Relaxed structures from a DFT study of Si (Fd-3m) with Sn on 1.56% of the Si sites (7.7×10²⁰ cm⁻³); periodic array of neutral dopants, at the undoped r2SCAN lattice

They can include metastable forms, forms that only their symmetry keeps from distorting, and reference structures, such as a clean host or a free molecule. Many lattices were held, and may come from another functional.

A doped cell (63 Si and 1 Sn atoms), relaxed in r2SCAN on the undoped crystal's lattice:
64
Lattice="10.8887 0 0 0 10.8887 0 0 0 10.8887" pbc="T T T"
Si 0.655 0.684 0.707
Si 6.154 0.681 0.706
Si 3.403 3.432 0.707
Si 8.847 3.405 0.679
Si 0.682 6.129 0.679
Si 6.127 6.126 0.678
Si 3.406 8.823 0.705
Si 8.851 8.849 0.679
Si 4.764 2.043 2.041
Si 7.487 4.766 2.039
Si 10.21 7.489 2.039
Si 2.045 10.211 2.041
Si 10.196 2.045 2.054
Si 2.043 4.781 2.054
Si 4.766 7.475 2.054
Si 7.502 10.21 2.054
Si 3.404 0.683 3.401
Si 8.85 0.683 3.401
Si 0.682 3.405 3.402
Si 6.127 3.405 3.4
Si 3.404 6.128 3.401
Si 8.849 6.128 3.401
Si 0.682 8.849 3.399
Si 6.127 8.849 3.403
Si 7.502 2.044 4.747
Si 4.765 4.781 4.748
Si 2.042 7.475 4.748
Si 10.196 10.21 4.748
Si 2.045 2.043 4.761
Si 10.211 4.766 4.763
Si 7.487 7.489 4.763
Si 4.764 10.212 4.761
Si 0.655 0.681 6.096
Si 6.154 0.685 6.096
Si 3.407 3.432 6.096
Si 8.85 3.405 6.123
Si 0.682 6.126 6.123
Si 6.127 6.128 6.123
Si 3.402 8.823 6.096
Si 8.847 8.849 6.123
Si 4.862 2.141 7.388
Si 1.947 10.114 7.388
Si 10.209 2.043 7.485
Si 2.045 4.767 7.486
Si 7.502 4.781 7.484
Si 4.764 7.488 7.485
Si 10.196 7.475 7.484
Si 7.488 10.212 7.486
Sn 3.405 0.684 8.845
Si 8.849 0.683 8.845
Si 0.655 3.432 8.847
Si 6.154 3.433 8.843
Si 3.404 6.128 8.845
Si 8.849 6.128 8.846
Si 0.656 8.822 8.843
Si 6.154 8.822 8.847
Si 7.488 2.043 10.205
Si 4.764 4.767 10.205
Si 10.196 4.781 10.207
Si 2.044 7.487 10.205
Si 7.502 7.475 10.207
Si 10.209 10.212 10.205
Si 1.946 2.141 10.303
Si 4.861 10.115 10.303
